Relaxed structures: CTe2

Hydrostatic pressure was applied to CTe2. The atoms and the lattice relaxed at each pressure.

CTe2 (Cmce), relaxed in r2SCAN+D3(BJ) (our DFT code):
{"group": "Cmce", "cell": {"a": 7.017, "b": 6.337, "c": 9.217}, "sites": [["C", "4a", 0, 0, 0], ["Te", "8f", 0, 0.233, 0.1309]]}

CTe2 (Cmce), relaxed in LDA (VASP):
{"group": "Cmce", "cell": {"a": 6.269, "b": 5.974, "c": 8.84}, "sites": [["C", "4a", 0, 0, 0], ["Te", "8f", 0, 0.2448, 0.1413]]}

CTe2 (Cmce), relaxed in HSE06+D3(BJ) (our DFT code):
{"group": "Cmce", "cell": {"a": 6.61, "b": 6.061, "c": 9.094}, "sites": [["C", "4a", 0, 0, 0], ["Te", "8f", 0, 0.2411, 0.1335]]}

CTe2 (Cmce), relaxed in vdW-DF-C09 (SIESTA):
{"group": "Cmce", "cell": {"a": 6.627, "b": 6.051, "c": 9.359}, "sites": [["C", "4a", 0, 0, 0], ["Te", "8f", 0, 0.2448, 0.1365]]}

CTe2 (Cmce), at 1.5 GPa, relaxed in r2SCAN+D3(BJ) (our DFT code):
{"group": "Cmce", "cell": {"a": 6.491, "b": 6.014, "c": 9.086}, "sites": [["C", "4a", 0, 0, 0], ["Te", "8f", 0, 0.2433, 0.1349]]}

CTe2 (Cmce), at 1.5 GPa, relaxed in rVV10 (our DFT code):
{"group": "Cmce", "cell": {"a": 6.459, "b": 6.023, "c": 9.06}, "sites": [["C", "4a", 0, 0, 0], ["Te", "8f", 0, 0.247, 0.1371]]}

CTe2 (Cmce), at 1.5 GPa, relaxed in LDA (VASP):
{"group": "Cmce", "cell": {"a": 5.838, "b": 5.736, "c": 8.687}, "sites": [["C", "4a", 0, 0, 0], ["Te", "8f", 0, 0.2404, 0.6426]]}

CTe2 (Cmce), at 1.5 GPa, relaxed in HSE06+D3(BJ) (our DFT code):
{"group": "Cmce", "cell": {"a": 6.164, "b": 5.883, "c": 8.648}, "sites": [["C", "4a", 0, 0, 0], ["Te", "8f", 0, 0.2484, 0.6387]]}

CTe2 (Cmce), at 1.5 GPa, relaxed in vdW-DF-C09 (SIESTA):
{"group": "Cmce", "cell": {"a": 6.229, "b": 5.892, "c": 8.971}, "sites": [["C", "4a", 0, 0, 0], ["Te", "8f", 0, 0.2438, 0.6403]]}

CTe2 (Cmce), at 3 GPa, relaxed in LDA (VASP):
{"group": "Cmce", "cell": {"a": 5.639, "b": 5.616, "c": 8.532}, "sites": [["C", "4a", 0, 0, 0], ["Te", "8f", 0, 0.2295, 0.6428]]}

CTe2 (Cmce), at 3 GPa, relaxed in HSE06+D3(BJ) (our DFT code):
{"group": "Cmce", "cell": {"a": 5.777, "b": 5.696, "c": 8.506}, "sites": [["C", "4a", 0, 0, 0], ["Te", "8f", 0, 0.2383, 0.6418]]}

CTe2 (Cmce), at 3 GPa, relaxed in vdW-DF-C09 (SIESTA):
{"group": "Cmce", "cell": {"a": 5.935, "b": 5.762, "c": 8.779}, "sites": [["C", "4a", 0, 0, 0], ["Te", "8f", 0, 0.234, 0.6424]]}

CTe2 (Cmce), at 6 GPa, relaxed in r2SCAN+D3(BJ) (our DFT code):
{"group": "Cmce", "cell": {"a": 5.698, "b": 5.651, "c": 8.586}, "sites": [["C", "4a", 0, 0, 0], ["Te", "8f", 0, 0.2357, 0.6421]]}

CTe2 (Cmce), at 6 GPa, relaxed in rVV10 (our DFT code):
{"group": "Cmce", "cell": {"a": 5.817, "b": 5.709, "c": 8.684}, "sites": [["C", "4a", 0, 0, 0], ["Te", "8f", 0, 0.2338, 0.6414]]}

CTe2 (Cmce), at 6 GPa, relaxed in LDA (VASP):
{"group": "Cmce", "cell": {"a": 5.32, "b": 5.423, "c": 8.484}, "sites": [["C", "4a", 0, 0, 0], ["Te", "8f", 0, 0.2132, 0.6418]]}

CTe2 (Cmce), at 6 GPa, relaxed in HSE06+D3(BJ) (our DFT code):
{"group": "Cmce", "cell": {"a": 5.363, "b": 5.431, "c": 8.417}, "sites": [["C", "4a", 0, 0, 0], ["Te", "8f", 0, 0.2191, 0.6426]]}

CTe2 (Cmce), at 6 GPa, relaxed in vdW-DF-C09 (SIESTA):
{"group": "Cmce", "cell": {"a": 5.585, "b": 5.583, "c": 8.546}, "sites": [["C", "4a", 0, 0, 0], ["Te", "8f", 0, 0.2173, 0.6442]]}
